Relaxed structures: Ba2CaTi3O9

In Ba2CaTi3O9, every Ti atom was replaced by Sn or Hf. Each began in the structure of Ba2CaTi3O9, and the atoms and the lattice relaxed within its symmetry.

Ba2CaSn3O9 (P4/mmm), held on the lattice of Ba2CaTi3O9, relaxed in PBE (VASP):
{"group": "P4/mmm", "cell": {"a": 3.986, "c": 11.946}, "sites": [["Ba", "2h", 0.5, 0.5, 0.171], ["Ca", "1d", 0.5, 0.5, 0.5], ["O", "1b", 0, 0, 0.5], ["O", "2f", 0, 0.5, 0], ["O", "2g", 0, 0, 0.1688], ["O", "4i", 0, 0.5, 0.3435], ["Sn", "1a", 0, 0, 0], ["Sn", "2g", 0, 0, 0.3372]]}
